Relaxed structures: PtSn4

Films of PtSn4 were cut with (001), (100) or (101) faces. Each has the bulk's composition, and bare surfaces. The in-plane lattice was held at the bulk's, and all atoms relaxed.

PtSn4 (P4/nbm), relaxed in r2SCAN (VASP):
{"group": "P4/nbm", "origin": 2, "cell": {"a": 6.51, "c": 5.67}, "sites": [["Pt", "2a", 0.25, 0.25, 0], ["Sn", "8m", 0.0802, 0.5802, 0.2542]]}

The (001) surface of PtSn4 (P4/nbm), 11.2 Å film, relaxed in r2SCAN (VASP):
20
Lattice="6.5116 0 0 0 6.5116 0 0 0 21.466" pbc="T T F"
Sn 2.17 1.086 6.473
Sn 5.426 2.17 6.473
Sn 1.086 4.342 6.473
Sn 4.342 5.426 6.473
Pt 0 0 7.993
Pt 3.256 3.256 7.993
Sn 4.329 1.073 9.271
Sn 1.073 2.183 9.271
Sn 5.439 4.329 9.271
Sn 2.183 5.439 9.271
Sn 2.183 1.073 12.195
Sn 5.439 2.183 12.195
Sn 1.073 4.329 12.195
Sn 4.329 5.439 12.195
Pt 0 0 13.472
Pt 3.256 3.256 13.472
Sn 4.342 1.086 14.993
Sn 1.086 2.17 14.993
Sn 5.426 4.342 14.993
Sn 2.17 5.426 14.993

The (001) surface of PtSn4 (P4/nbm), 11.2 Å film, relaxed in PBEsol (Quantum ESPRESSO):
20
Lattice="6.4642 0 0 0 6.4642 0 0 0 21.466" pbc="T T F"
Sn 2.146 1.086 6.522
Sn 5.378 2.146 6.522
Sn 1.086 4.319 6.522
Sn 4.319 5.378 6.522
Pt 0 0 8.041
Pt 3.232 3.232 8.041
Sn 4.3 1.067 9.324
Sn 1.067 2.165 9.324
Sn 5.397 4.3 9.324
Sn 2.165 5.397 9.324
Sn 2.165 1.067 12.142
Sn 5.397 2.165 12.142
Sn 1.067 4.3 12.142
Sn 4.3 5.397 12.142
Pt 0 0 13.425
Pt 3.232 3.232 13.425
Sn 4.319 1.086 14.944
Sn 1.086 2.146 14.944
Sn 5.378 4.319 14.944
Sn 2.146 5.378 14.944

The (100) surface of PtSn4 (P4/nbm), 9.7 Å film, relaxed in r2SCAN (VASP):
15
Lattice="6.5116 0 0 0 5.6692 0 0 0 21.6554" pbc="T T F"
Sn 5.291 0.906 6.394
Sn 1.22 4.764 6.394
Pt 3.256 0 7.886
Sn 1.022 1.425 8.547
Sn 5.49 4.245 8.547
Sn 4.524 1.546 9.687
Sn 1.987 4.123 9.687
Pt 0 0 10.828
Sn 1.987 1.546 11.968
Sn 4.524 4.123 11.968
Sn 5.49 1.425 13.109
Sn 1.022 4.245 13.109
Pt 3.256 0 13.769
Sn 1.22 0.906 15.261
Sn 5.291 4.764 15.261

The (100) surface of PtSn4 (P4/nbm), 9.7 Å film, relaxed in PBEsol (Quantum ESPRESSO):
15
Lattice="6.4642 0 0 0 5.5961 0 0 0 21.6554" pbc="T T F"
Sn 5.274 0.952 6.437
Sn 1.191 4.644 6.437
Pt 3.232 0 7.861
Sn 1.012 1.418 8.567
Sn 5.452 4.178 8.567
Sn 4.441 1.508 9.73
Sn 2.023 4.088 9.73
Pt 0 0 10.828
Sn 2.023 1.508 11.925
Sn 4.441 4.088 11.925
Sn 5.452 1.418 13.089
Sn 1.012 4.178 13.089
Pt 3.232 0 13.794
Sn 1.191 0.952 15.219
Sn 5.274 4.644 15.219

The (101) surface of PtSn4 (P4/nbm), 8.5 Å film, relaxed in r2SCAN (VASP):
20
Lattice="6.5116 0 0 0 8.6337 0 0 0 20.0871" pbc="T T F"
Sn 4.893 0.617 6.519
Sn 1.34 4.5 6.634
Sn 4.806 4.855 6.803
Sn 1.246 0.866 7.277
Pt 3.222 2.65 7.273
Sn 2.002 6.823 8.419
Sn 5.014 7.23 8.749
Sn 5.406 2.535 8.865
Pt 0.034 4.965 9.189
Sn 2.111 3.22 9.629
Sn 1.145 0.477 10.458
Pt 3.222 7.366 10.898
Sn 4.361 1.163 11.222
Sn 4.753 5.101 11.339
Sn 1.253 5.508 11.668
Pt 0.034 1.048 12.814
Sn 2.01 2.832 12.81
Sn 4.961 7.476 13.284
Sn 1.916 7.831 13.453
Sn 4.875 3.081 13.568

The (101) surface of PtSn4 (P4/nbm), 8.5 Å film, relaxed in PBEsol (Quantum ESPRESSO):
20
Lattice="6.4642 0 0 0 8.55 0 0 0 20.0871" pbc="T T F"
Sn 4.835 0.544 6.56
Sn 1.28 4.377 6.663
Sn 4.693 4.938 6.92
Sn 1.284 0.821 7.295
Pt 3.236 2.617 7.284
Sn 2.146 6.686 8.41
Sn 5.425 2.488 8.847
Sn 5.199 7.332 8.98
Pt 0.042 4.937 9.182
Sn 2.155 3.232 9.659
Sn 1.077 0.429 10.428
Pt 3.19 7.274 10.905
Sn 4.497 4.88 11.107
Sn 4.271 1.173 11.24
Sn 1.087 5.526 11.678
Pt 6.461 1.045 12.803
Sn 1.948 2.841 12.792
Sn 5.004 7.274 13.168
Sn 1.952 7.835 13.424
Sn 4.861 3.118 13.527
